Hf2ZrTiO2 (C2/m)

This crystal was modelled from Ti2O (P-3m1) by making a 1 + 1 superlattice of Ti and Hf (11-20) planes, then replacing 50% of the Ti by Zr in an ordered pattern.

VASP relaxed the cell in r2SCAN, with PBE PAW potentials (O, Ti_sv, Zr_sv, Hf_pv), a 520 eV cutoff, Gaussian smearing of 0.1 eV. That geometry also served for the hybrid HSE06 (VASP). A copy was also relaxed with PBEsol (VASP).

Computing times, on virtual CPUs of a shared Intel Xeon server
Method | k-points | One run
r2SCAN (VASP) | 6×6×6 | not given
r2SCAN (GPAW) | 6×6×6 | 18 min on 8 CPUs
PBEsol (VASP) | 6×6×6 | not given
LAK (VASP) | 6×6×6 | not given
HSE06 (VASP) | 6×6×6 | not given
PBEsol+DMFT (w2dynamics) | 6×6×6 | not given
One run is the wall time to compute the 12-atom cell from scratch, at fixed geometry with those k-points, plus any analysis of its bands, orbitals and charges, which differs between methods. HSE06 (VASP) takes its exact exchange from every second k-point along each axis. DMFT's k-points and times are for primitive cells, which can have fewer atoms, and one run covers its bands and all the iterations of its loop.

HSE06 tends to make a metal's bands too wide and its moments too large, so a GGA is often nearer to measurement. The density of states is a broadened average over interpolated bands, and can be 20% or more from the value at the Fermi level itself.

The crystal is monoclinic (C2/m). Its primitive cell in POSCAR format:
Hf2ZrTiO2
1.0
5.1042 0.0045 3.1631
-5.1042 -0.0045 3.1631
-0.0046 -5.4789 3.1631
O Hf Zr Ti
4 4 2 2
Direct
0 0 0
0.5 0.5 0
0.5 0.5 0.5
0 0 0.5
0.7011 0.9671 0.3304
0.2025 0.4685 0.3304
0.2989 0.0329 0.6696
0.7975 0.5315 0.6696
0.7018 0.9632 0.835
0.2982 0.0368 0.165
0.1961 0.4695 0.8344
0.8039 0.5305 0.1656

Formation energy (eV/atom): r2SCAN gives −1.907, PBEsol gives −1.828
Volume per atom (Å³): r2SCAN gives 14.74, PBEsol gives 14.47
Density of states within 0.4 eV of E_F (states/eV per atom): r2SCAN gives 0.29, HSE06 gives 0.22, PBEsol gives 0.36

It has no band gap in r2SCAN, and the states at the Fermi level are mainly Ti d and Hf d. It has none in HSE06 either. Dynamical mean-field theory (PBEsol+DMFT in w2dynamics; U = 4.6 eV and J = 0.57 eV on Ti d; a static U of 8 eV on O p) describes the paramagnet at 600 K. Such results depend on U and J, and some true Mott insulators stay metals. The paramagnet is a Fermi liquid. It has a mass enhancement of 1.1 and no large unscreened d moment.

At 0 K, the machine-learned potential MACE-MPA-0 finds no imaginary vibration at the zone centre. Its r2SCAN energy of mixing from HfTiO and HfZrO in the P2/m structure is +27 meV/atom.